Relaxed structures: CaAl2B2O7

Hydrostatic pressure was applied to CaAl2B2O7. The atoms and the lattice relaxed at each pressure.

CaAl2B2O7 (R32), at 2 GPa, relaxed in r2SCAN:
{"group": "R32", "cell": {"a": 4.775, "c": 23.432}, "sites": [["Al", "6c", 0, 0, 0.4287], ["B", "6c", 0, 0, 0.2676], ["Ca", "3a", 0, 0, 0], ["O", "3b", 0, 0, 0.5], ["O", "18f", 0.0316, 0.3986, 0.9362]]}

CaAl2B2O7 (R32), at 2 GPa, relaxed in PBEsol:
{"group": "R32", "cell": {"a": 4.777, "c": 23.419}, "sites": [["Al", "6c", 0, 0, 0.4285], ["B", "6c", 0, 0, 0.268], ["Ca", "3a", 0, 0, 0], ["O", "3b", 0, 0, 0.5], ["O", "18f", 0.0306, 0.3013, 0.2699]]}

CaAl2B2O7 (R32), at 4 GPa, relaxed in r2SCAN:
{"group": "R32", "cell": {"a": 4.751, "c": 23.282}, "sites": [["Al", "6c", 0, 0, 0.4286], ["B", "6c", 0, 0, 0.2676], ["Ca", "3a", 0, 0, 0], ["O", "3b", 0, 0, 0.5], ["O", "18f", 0.0312, 0.3016, 0.2696]]}

CaAl2B2O7 (R32), at 4 GPa, relaxed in PBEsol:
{"group": "R32", "cell": {"a": 4.752, "c": 23.263}, "sites": [["Al", "6c", 0, 0, 0.4283], ["B", "6c", 0, 0, 0.268], ["Ca", "3a", 0, 0, 0], ["O", "3b", 0, 0, 0.5], ["O", "18f", 0.0281, 0.3011, 0.2699]]}

CaAl2B2O7 (R32), at 4 GPa, relaxed in r2SCAN+D4:
{"group": "R32", "cell": {"a": 4.743, "c": 23.231}, "sites": [["Al", "6c", 0, 0, 0.4285], ["B", "6c", 0, 0, 0.2676], ["Ca", "3a", 0, 0, 0], ["O", "3b", 0, 0, 0.5], ["O", "18f", 0.0304, 0.3016, 0.2696]]}

CaAl2B2O7 (R32), at 8 GPa, relaxed in r2SCAN:
{"group": "R32", "cell": {"a": 4.707, "c": 23.012}, "sites": [["Al", "6c", 0, 0, 0.4283], ["B", "6c", 0, 0, 0.2675], ["Ca", "3a", 0, 0, 0], ["O", "3b", 0, 0, 0.5], ["O", "18f", 0.0268, 0.3012, 0.2696]]}

CaAl2B2O7 (R32), at 8 GPa, relaxed in PBEsol:
{"group": "R32", "cell": {"a": 4.706, "c": 22.983}, "sites": [["Al", "6c", 0, 0, 0.428], ["B", "6c", 0, 0, 0.2679], ["Ca", "3a", 0, 0, 0], ["O", "3b", 0, 0, 0.5], ["O", "18f", 0.0234, 0.3007, 0.2698]]}

CaAl2B2O7 (R32), at 8 GPa, relaxed in r2SCAN+D4:
{"group": "R32", "cell": {"a": 4.698, "c": 22.964}, "sites": [["Al", "6c", 0, 0, 0.4282], ["B", "6c", 0, 0, 0.2676], ["Ca", "3a", 0, 0, 0], ["O", "3b", 0, 0, 0.5], ["O", "18f", 0.0259, 0.3012, 0.2696]]}
